Relaxed structures: Co3Ni5Ge8

In Co3Ni5Ge8, one Ge atom in 16 (site 2 of 8) was replaced by In or Sb. All runs used one cell of 32 atoms, in which the atoms and the lattice relaxed.

Co3Ni5Ge8 (Pm), relaxed in r2SCAN:
{"group": "Pm", "cell": {"a": 7.883, "b": 3.393, "c": 7.887, "beta": 96.1}, "sites": [["Co", "1a", 0.601, 0, 0.4028], ["Co", "1a", 0.9054, 0, 0.6027], ["Co", "1b", 0.4015, 0.5, 0.5981], ["Ge", "1a", 0.3089, 0, 0.3921], ["Ge", "1a", 0.3874, 0, 0.8006], ["Ge", "1a", 0.8036, 0, 0.8825], ["Ge", "1a", 0.8826, 0, 0.3074], ["Ge", "1b", 0.1139, 0.5, 0.6935], ["Ge", "1b", 0.1948, 0.5, 0.113], ["Ge", "1b", 0.6122, 0.5, 0.1998], ["Ge", "1b", 0.6965, 0.5, 0.6088], ["Ni", "1a", 0.099, 0, 0.9067], ["Ni", "1a", 0.404, 0, 0.0977], ["Ni", "1b", 0.0951, 0.5, 0.3975], ["Ni", "1b", 0.5943, 0.5, 0.9043], ["Ni", "1b", 0.8999, 0.5, 0.0927]]}

Co3Ni5Ge8 (Pm), relaxed in PBEsol:
{"group": "Pm", "cell": {"a": 7.881, "b": 3.344, "c": 7.887, "beta": 95.24}, "sites": [["Co", "1a", 0.6004, 0, 0.405], ["Co", "1a", 0.9075, 0, 0.6012], ["Co", "1b", 0.4024, 0.5, 0.5968], ["Ge", "1a", 0.3084, 0, 0.3923], ["Ge", "1a", 0.3868, 0, 0.8008], ["Ge", "1a", 0.8032, 0, 0.8816], ["Ge", "1a", 0.8825, 0, 0.3067], ["Ge", "1b", 0.114, 0.5, 0.6939], ["Ge", "1b", 0.1955, 0.5, 0.114], ["Ge", "1b", 0.6125, 0.5, 0.1999], ["Ge", "1b", 0.6967, 0.5, 0.6084], ["Ni", "1a", 0.0976, 0, 0.9087], ["Ni", "1a", 0.4065, 0, 0.0968], ["Ni", "1b", 0.093, 0.5, 0.3987], ["Ni", "1b", 0.5923, 0.5, 0.905], ["Ni", "1b", 0.9006, 0.5, 0.0903]]}

Co3Ni5Ge8 (Pm), relaxed in r2SCAN+SOC:
{"group": "Pm", "cell": {"a": 7.875, "b": 3.4, "c": 7.879, "beta": 96.18}, "sites": [["Co", "1a", 0.601, 0, 0.4027], ["Co", "1a", 0.9054, 0, 0.6029], ["Co", "1b", 0.4013, 0.5, 0.598], ["Ge", "1a", 0.3088, 0, 0.3923], ["Ge", "1a", 0.3876, 0, 0.8004], ["Ge", "1a", 0.8035, 0, 0.8828], ["Ge", "1a", 0.8828, 0, 0.3073], ["Ge", "1b", 0.1137, 0.5, 0.6936], ["Ge", "1b", 0.195, 0.5, 0.1127], ["Ge", "1b", 0.612, 0.5, 0.1999], ["Ge", "1b", 0.6966, 0.5, 0.6087], ["Ni", "1a", 0.0993, 0, 0.9067], ["Ni", "1a", 0.4038, 0, 0.0978], ["Ni", "1b", 0.0951, 0.5, 0.3973], ["Ni", "1b", 0.5943, 0.5, 0.9042], ["Ni", "1b", 0.8999, 0.5, 0.0928]]}

Co3Ni5Ge8 (Pm), relaxed in HSE06:
{"group": "Pm", "cell": {"a": 7.901, "b": 3.327, "c": 7.905, "beta": 95.13}, "sites": [["Co", "1a", 0.4044, 0, 0.5984], ["Co", "1b", 0.6014, 0.5, 0.4053], ["Co", "1b", 0.9056, 0.5, 0.6017], ["Ge", "1a", 0.1161, 0, 0.6927], ["Ge", "1a", 0.1936, 0, 0.113], ["Ge", "1a", 0.6124, 0, 0.2005], ["Ge", "1a", 0.697, 0, 0.6095], ["Ge", "1b", 0.311, 0.5, 0.3917], ["Ge", "1b", 0.386, 0.5, 0.8009], ["Ge", "1b", 0.8031, 0.5, 0.8809], ["Ge", "1b", 0.8817, 0.5, 0.3074], ["Ni", "1a", 0.0943, 0, 0.399], ["Ni", "1a", 0.592, 0, 0.9065], ["Ni", "1a", 0.9002, 0, 0.0895], ["Ni", "1b", 0.0961, 0.5, 0.9065], ["Ni", "1b", 0.4052, 0.5, 0.0964]]}

Co3Ni5Ge8 (Pm), relaxed in HSE12:
{"group": "Pm", "cell": {"a": 7.883, "b": 3.312, "c": 7.888, "beta": 95.08}, "sites": [["Co", "1a", 0.6019, 0, 0.4058], ["Co", "1a", 0.9054, 0, 0.6018], ["Co", "1b", 0.4051, 0.5, 0.599], ["Ge", "1a", 0.3116, 0, 0.3913], ["Ge", "1a", 0.3855, 0, 0.8012], ["Ge", "1a", 0.8028, 0, 0.8807], ["Ge", "1a", 0.8817, 0, 0.3072], ["Ge", "1b", 0.117, 0.5, 0.6925], ["Ge", "1b", 0.193, 0.5, 0.1126], ["Ge", "1b", 0.6123, 0.5, 0.2006], ["Ge", "1b", 0.6973, 0.5, 0.6102], ["Ni", "1a", 0.0956, 0, 0.906], ["Ni", "1a", 0.4048, 0, 0.0964], ["Ni", "1b", 0.0944, 0.5, 0.3992], ["Ni", "1b", 0.5916, 0.5, 0.9069], ["Ni", "1b", 0.8998, 0.5, 0.0887]]}

In substituting for Ge (site 2 of 8) in Co3Ni5Ge8 (Pm), 1 in 16, relaxed in r2SCAN:
32
Lattice="0 -6.7437 0 7.9812 0 -0.1069 -0.7399 3.3719 7.9293" pbc="T T T"
Ni 7.128 -1.686 0.623
Ni 7.089 -5.058 0.704
Ni 3.129 -3.414 0.722
Ni 3.129 0.042 0.722
Ge 1.426 -5.058 0.851
Ge 1.477 -1.686 0.915
Ge 4.747 -1.686 1.385
Ge 4.711 -5.058 1.594
Ge 6.803 -3.336 2.379
Ge 6.803 -0.036 2.379
Ni 0.462 -5.058 3.122
Ge 2.174 -3.366 3.064
Co 4.463 -3.188 3.061
Ni 0.485 -1.686 3.149
Co 4.463 -0.184 3.061
Ge 2.174 -0.005 3.064
Co 6.875 -3.135 4.696
Co 2.763 -1.686 4.706
Co 6.875 -0.237 4.696
Co 2.612 1.686 4.71
In 5.161 1.686 4.668
Ge 5.051 -1.686 4.824
Ge 0.282 1.686 5.434
Ge 0.534 -1.686 5.537
Ge 2.511 -3.386 6.318
Ge 2.511 0.014 6.318
Ge 5.797 -3.351 6.921
Ge 5.797 -0.021 6.921
Ni 4.076 1.686 7.073
Ni 0.139 -3.426 7.191
Ni 4.079 -1.686 7.158
Ni 0.139 0.054 7.191

In substituting for Ge (site 2 of 8) in Co3Ni5Ge8 (Pm), 1 in 16, relaxed in PBEsol:
32
Lattice="0 -6.6666 0 7.9672 0 -0.0435 -0.6757 3.3333 7.9223" pbc="T T T"
Ni 7.087 -5 0.741
Ni 3.147 -3.382 0.737
Ni 7.129 -1.667 0.662
Ni 3.147 0.049 0.737
Ge 1.431 -5 0.872
Ge 1.491 -1.667 0.936
Ge 4.748 -1.667 1.417
Ge 4.711 -5 1.643
Ge 6.806 -3.293 2.427
Ge 6.806 -0.04 2.427
Ni 0.454 -5 3.139
Ge 2.183 -3.33 3.082
Co 4.466 -3.138 3.114
Co 4.466 -0.195 3.114
Ge 2.183 -0.003 3.082
Ni 0.497 -1.667 3.161
Co 6.92 -3.102 4.741
Co 2.802 -1.667 4.715
Co 6.92 -0.231 4.741
Co 2.667 1.667 4.706
In 5.201 1.667 4.7
Ge 5.085 -1.667 4.867
Ge 0.336 1.667 5.445
Ge 0.58 -1.667 5.55
Ge 2.559 -3.348 6.331
Ge 2.559 0.015 6.331
Ge 5.84 -3.313 6.961
Ge 5.84 -0.02 6.961
Ni 4.115 1.667 7.101
Ni 0.187 -3.392 7.209
Ni 4.115 -1.667 7.198
Ni 0.187 0.058 7.209

In substituting for Ge (site 2 of 8) in Co3Ni5Ge8 (Pm), 1 in 16, relaxed in HSE06:
32
Lattice="0 -6.7038 0 7.951 0 -0.0726 -0.7034 3.3519 7.9036" pbc="T T T"
Ni 7.112 -1.676 0.644
Ni 7.077 -5.028 0.709
Ni 3.132 -3.39 0.729
Ni 3.132 0.039 0.729
Ge 1.431 -5.028 0.85
Ge 1.482 -1.676 0.915
Ge 4.735 -1.676 1.419
Ge 4.704 -5.028 1.61
Ge 6.788 -3.319 2.401
Ge 6.788 -0.033 2.401
Ni 0.461 -5.028 3.123
Ge 2.182 -3.347 3.059
Co 4.464 -3.189 3.076
Ni 0.497 -1.676 3.146
Co 4.464 -0.162 3.076
Ge 2.182 -0.005 3.059
Co 6.866 -3.127 4.718
Co 2.775 -1.676 4.698
Co 6.866 -0.225 4.718
Co 2.627 1.676 4.692
In 5.163 1.676 4.692
Ge 5.06 -1.676 4.817
Ge 0.311 1.676 5.429
Ge 0.546 -1.676 5.525
Ge 2.527 -3.37 6.297
Ge 2.527 0.018 6.297
Ge 5.799 -3.331 6.929
Ge 5.799 -0.021 6.929
Ni 4.065 1.676 7.09
Ni 0.16 -3.407 7.181
Ni 4.077 -1.676 7.157
Ni 0.16 0.055 7.181

In substituting for Ge (site 2 of 8) in Co3Ni5Ge8 (Pm), 1 in 16, relaxed in HSE12:
32
Lattice="0 -6.8213 0 7.8634 0 -0.1264 -0.7499 3.4106 7.8114" pbc="T T T"
Ni 6.997 -5.116 0.64
Ni 7.029 -1.705 0.59
Ni 3.088 -3.43 0.716
Ni 3.088 0.02 0.716
Ge 1.433 -5.116 0.83
Ge 1.468 -1.705 0.87
Ge 4.678 -1.705 1.413
Ge 4.642 -5.116 1.538
Ge 6.715 -3.388 2.311
Ge 6.715 -0.023 2.311
Ge 2.134 -3.412 3.012
Co 4.42 -3.295 2.995
Co 4.42 -0.115 2.995
Ge 2.134 0.001 3.012
Ni 0.434 -5.116 3.072
Ni 0.471 -1.705 3.085
Co 6.731 -3.222 4.633
Co 2.7 -1.705 4.609
Co 6.731 -0.189 4.633
Co 2.548 1.705 4.613
In 5.064 1.705 4.629
Ge 4.988 -1.705 4.703
Ge 0.48 -1.705 5.448
Ge 0.276 1.705 5.386
Ge 2.458 -3.428 6.188
Ge 2.458 0.018 6.188
Ge 5.67 -3.389 6.82
Ge 5.67 -0.021 6.82
Ni 3.971 -1.705 7.019
Ni 3.956 1.705 6.993
Ni 0.125 -3.439 7.087
Ni 0.125 0.028 7.087

Sb substituting for Ge (site 2 of 8) in Co3Ni5Ge8 (Pm), 1 in 16, relaxed in r2SCAN:
32
Lattice="0 -6.8046 0 7.934 0 -0.0891 -0.7184 3.4023 7.9026" pbc="T T T"
Ni 7.088 -1.701 0.634
Ni 7.081 -5.103 0.7
Ni 3.134 -3.415 0.725
Ni 3.134 0.013 0.725
Ge 1.462 -5.103 0.863
Ge 1.474 -1.701 0.893
Ge 4.729 -1.701 1.448
Ge 4.697 -5.103 1.546
Ge 6.797 -3.376 2.347
Ge 6.797 -0.026 2.347
Ni 0.48 -5.103 3.135
Ge 2.16 -3.394 3.062
Co 4.458 -3.299 3.09
Ni 0.476 -1.701 3.147
Co 4.458 -0.103 3.09
Ge 2.16 -0.009 3.062
Co 6.788 -3.264 4.67
Co 2.744 -1.701 4.688
Co 6.788 -0.139 4.67
Co 2.681 1.701 4.696
Sb 5.123 1.701 4.704
Ge 5.041 -1.701 4.795
Ge 0.47 -1.701 5.507
Ge 0.353 1.701 5.452
Ge 2.482 -3.403 6.299
Ge 2.482 0.001 6.299
Ge 5.76 -3.362 6.957
Ge 5.76 -0.041 6.957
Ni 4.053 -1.701 7.107
Ni 4.068 1.701 7.068
Ni 0.136 -3.43 7.166
Ni 0.136 0.028 7.166

Sb substituting for Ge (site 2 of 8) in Co3Ni5Ge8 (Pm), 1 in 16, relaxed in PBEsol:
32
Lattice="0 -6.7355 0 7.916 0 -0.0392 -0.6672 3.3677 7.8899" pbc="T T T"
Ni 7.076 -5.052 0.732
Ni 3.151 -3.386 0.737
Ni 7.086 -1.684 0.66
Ni 3.151 0.018 0.737
Ge 1.469 -5.052 0.871
Ge 1.49 -1.684 0.909
Ge 4.73 -1.684 1.463
Ge 4.693 -5.052 1.592
Ge 6.799 -3.337 2.381
Ge 6.799 -0.03 2.381
Ni 0.476 -5.052 3.139
Ge 2.167 -3.361 3.076
Co 4.462 -3.243 3.129
Co 4.462 -0.124 3.129
Ge 2.167 -0.007 3.076
Ni 0.484 -1.684 3.155
Co 6.818 -3.216 4.703
Co 2.767 -1.684 4.69
Co 6.818 -0.152 4.703
Co 2.715 1.684 4.689
Sb 5.152 1.684 4.716
Ge 5.056 -1.684 4.833
Ge 0.507 -1.684 5.517
Ge 0.377 1.684 5.451
Ge 2.516 -3.372 6.302
Ge 2.516 0.004 6.302
Ge 5.784 -3.328 6.983
Ge 5.784 -0.04 6.983
Ni 4.071 -1.684 7.136
Ni 4.09 1.684 7.079
Ni 0.173 -3.403 7.177
Ni 0.173 0.035 7.177

Sb substituting for Ge (site 2 of 8) in Co3Ni5Ge8 (Pm), 1 in 16, relaxed in r2SCAN+SOC:
32
Lattice="0 -6.802 0 7.9352 0 -0.0882 -0.7176 3.401 7.9044" pbc="T T T"
Ni 7.09 -1.701 0.635
Ni 7.082 -5.102 0.702
Ni 3.135 -3.415 0.725
Ni 3.135 0.014 0.725
Ge 1.461 -5.102 0.862
Ge 1.476 -1.701 0.894
Ge 4.729 -1.701 1.447
Ge 4.698 -5.102 1.548
Ge 6.798 -3.375 2.348
Ge 6.798 -0.026 2.348
Ni 0.48 -5.102 3.135
Ge 2.161 -3.393 3.062
Co 4.459 -3.296 3.091
Ni 0.476 -1.701 3.148
Co 4.459 -0.105 3.091
Ge 2.161 -0.008 3.062
Co 6.79 -3.261 4.672
Co 2.744 -1.701 4.689
Co 6.79 -0.14 4.672
Co 2.682 1.701 4.697
Sb 5.124 1.701 4.705
Ge 5.042 -1.701 4.798
Ge 0.471 -1.701 5.509
Ge 0.353 1.701 5.452
Ge 2.483 -3.402 6.3
Ge 2.483 0.001 6.3
Ge 5.762 -3.36 6.96
Ge 5.762 -0.041 6.96
Ni 4.054 -1.701 7.111
Ni 4.07 1.701 7.071
Ni 0.136 -3.431 7.168
Ni 0.136 0.03 7.168

Sb substituting for Ge (site 2 of 8) in Co3Ni5Ge8 (Pm), 1 in 16, relaxed in HSE06:
32
Lattice="0 -6.7134 0 7.9304 0 -0.0333 -0.6625 3.3567 7.9044" pbc="T T T"
Ni 7.091 -5.035 0.725
Ni 3.153 -3.368 0.739
Ni 7.09 -1.678 0.673
Ni 3.153 0.012 0.739
Ge 1.468 -5.035 0.868
Ge 1.478 -1.678 0.902
Ge 4.735 -1.678 1.502
Ge 4.714 -5.035 1.583
Ge 6.806 -3.334 2.395
Ge 6.806 -0.022 2.395
Ge 2.191 -3.35 3.078
Co 4.476 -3.273 3.143
Co 4.476 -0.084 3.143
Ge 2.191 -0.007 3.078
Ni 0.496 -5.035 3.151
Ni 0.498 -1.678 3.161
Co 6.815 -3.23 4.714
Co 2.789 -1.678 4.712
Co 6.815 -0.126 4.714
Co 2.738 1.678 4.714
Ge 5.078 -1.678 4.825
Sb 5.159 1.678 4.763
Ge 0.507 -1.678 5.512
Ge 0.409 1.678 5.457
Ge 2.517 -3.358 6.319
Ge 2.517 0.001 6.319
Ge 5.8 -3.316 6.998
Ge 5.8 -0.04 6.998
Ni 4.086 -1.678 7.147
Ni 4.1 1.678 7.118
Ni 0.167 -3.388 7.177
Ni 0.167 0.031 7.177

Sb substituting for Ge (site 2 of 8) in Co3Ni5Ge8 (Pm), 1 in 16, relaxed in HSE12:
32
Lattice="0 -6.6903 0 7.911 0 -0.0307 -0.6583 3.3451 7.8853" pbc="T T T"
Ni 7.072 -5.018 0.718
Ni 3.146 -3.356 0.738
Ni 7.069 -1.673 0.669
Ni 3.146 0.011 0.738
Ge 1.462 -5.018 0.864
Ge 1.471 -1.673 0.897
Ge 4.724 -1.673 1.506
Ge 4.706 -5.018 1.581
Ge 6.789 -3.324 2.389
Ge 6.789 -0.021 2.389
Ni 0.499 -5.018 3.145
Ge 2.189 -3.338 3.07
Co 4.467 -3.266 3.142
Co 4.467 -0.079 3.142
Ge 2.189 -0.007 3.07
Ni 0.5 -1.673 3.154
Co 6.799 -3.226 4.704
Co 2.789 -1.673 4.705
Co 6.799 -0.12 4.704
Co 2.737 1.673 4.708
Ge 5.073 -1.673 4.815
Sb 5.149 1.673 4.762
Ge 0.42 1.673 5.445
Ge 0.51 -1.673 5.496
Ge 2.509 -3.345 6.306
Ge 2.509 0 6.306
Ge 5.785 -3.305 6.981
Ge 5.785 -0.04 6.981
Ni 4.077 -1.673 7.132
Ni 4.089 1.673 7.106
Ni 0.163 -3.375 7.157
Ni 0.163 0.03 7.157
